Mg3Cd2ZnO6 (C2/m)

This crystal was modelled from Mg5ZnO6 (C2/m; itself made from MgO by substitution) by replacing 40% of the Mg by Cd in an ordered pattern.

Method
The geometry is from PBE (GPAW, 800 eV cutoff) under symmetry constraints. Single-point runs followed with r2SCAN+D3(BJ) (VASP). Values from the machine-learned potential MACE-MPA-0 follow a separate relaxation.

Computing times, on virtual CPUs of a shared server
Method | k-points | One run
PBE (GPAW) | 9×5×9 | 4.9 min on 8 CPUs
r2SCAN+D3(BJ) (VASP) | 9×5×9 | not given
MACE-MPA-0 | n/a | under 1 s on 1 CPU
One run is the wall time to compute the 12-atom cell from scratch, at fixed geometry with those k-points, plus any analysis of its bands, orbitals and charges, which differs between methods.

Properties
Band gap (eV): PBE gives 1.41, r2SCAN+D3(BJ) gives 1.96
Formation energy (eV/atom): PBE gives −1.834, MACE-MPA-0 gives −1.986
Volume per atom (Å³): PBE gives 11.06, MACE-MPA-0 gives 11.09
Bulk modulus (GPa): MACE-MPA-0 gives 138
Harmonic-mean electron mass (m_e): PBE gives 0.227

In PBE the gap is indirect; the valence edge is mainly O p.

Stability
At 0 K, MACE-MPA-0 finds no imaginary vibration in a supercell of 24 atoms. Its PBE energy of mixing from Mg5ZnO6 and Cd5ZnO6 in the C2/m structure is +46 meV/atom.

Structure
The crystal is monoclinic (C2/m). Its primitive cell in extended XYZ format, in Å:
12
Lattice="-3.1426 0 0 0 -1.488 6.18 1.5713 6.8441 -0.0525" pbc="T T T"
O 0 -0.316 1.645
O -1.571 5.672 4.483
O -1.571 1.457 3.471
O -1.571 1.996 0.624
O 0 3.361 5.504
O 0 3.899 2.657
Mg -1.571 3.608 4.053
Mg -1.571 -0.744 3.09
Mg 0 1.749 2.075
Cd -1.571 4.33 1.006
Cd 0 1.026 5.122
Zn -1.571 0 0

Mg has 6 O at 2.11 to 2.23 Å; Zn has 6 O at 2.09 to 2.30 Å; Cd has 6 O at 2.28 to 2.37 Å.